Fe2Sn3Si (I4mm)

This crystal was derived from FeSi2 (P4/mmm) by replacing 75% of the Si by Sn in an ordered pattern.

Method
We optimised the atoms and lattice with plane-wave r2SCAN in our DFT code, keeping the symmetry. For comparison we relaxed it with PBEsol (our DFT code) and the machine-learned potential PET-OMat-S.

Computing times, on virtual CPUs of a shared AMD EPYC server
Method | k-points | One run
r2SCAN (our DFT code) | 10×10×10 | 3.8 min on 1 CPU
PBEsol (our DFT code) | 10×10×10 | 2.1 min on 1 CPU
LAK (VASP) | 10×10×10 | not given
PET-OMat-S | n/a | under 1 s on 1 CPU
PBEsol+DMFT (w2dynamics) | 10×10×10 | not given
One run is the wall time to compute the 6-atom cell from scratch, at fixed geometry with those k-points, plus any analysis of its bands, orbitals and charges, which differs between methods. DMFT's k-points and times are for primitive cells, which can have fewer atoms, and one run covers its bands and all the iterations of its loop.

r2SCAN tends to overstate a metal's moments. Bulk Fe2Sn3Si was computed with parallel spins. At its relaxed geometry under PBEsol, one antiparallel start ends within 15 meV per magnetic atom, so the true order is left open. That test may not hold for r2SCAN, which finds much larger moments.

Structure
data_Fe2Sn3Si
_symmetry_space_group_name_H-M 'I4mm'
_symmetry_Int_Tables_number 107
_cell_length_a 4.349
_cell_length_b 4.349
_cell_length_c 11.922
_cell_angle_alpha 90
_cell_angle_beta 90
_cell_angle_gamma 90
loop_
_atom_site_label
_atom_site_fract_x
_atom_site_fract_y
_atom_site_fract_z
Sn1 0 0 0.1276
Sn2 0 0 0.6457
Sn3 0 0 0.3635
Si1 0 0 0.8851
Fe1 0 0.5 0.489

Stability
At 0 K, r2SCAN finds no imaginary vibration at the zone centre. In r2SCAN it is unstable against its elements.

Properties
Formation energy (eV/atom): r2SCAN gives 0.218, PBEsol gives 0.003, PET-OMat-S gives 0.084
Spin moment per atom (μB): r2SCAN gives 0.68, PBEsol gives 0.10
Volume per atom (Å³): r2SCAN gives 18.79, PBEsol gives 17.15, PET-OMat-S gives 18.08
Bulk modulus (GPa): PBEsol gives 108, PET-OMat-S gives 77

It has no band gap in r2SCAN, and the states at the Fermi level are mainly Fe d and Sn p. Dynamical mean-field theory (PBEsol+DMFT in w2dynamics; U = 6.6 eV and J = 0.82 eV on Fe d) describes the paramagnet at 600 K. Such results depend on U and J. The paramagnet is a metal whose quasiparticles are damped, so its mass enhancement is rough. It has a mass enhancement of 2.4 and unscreened d moments of up to 0.9 μB.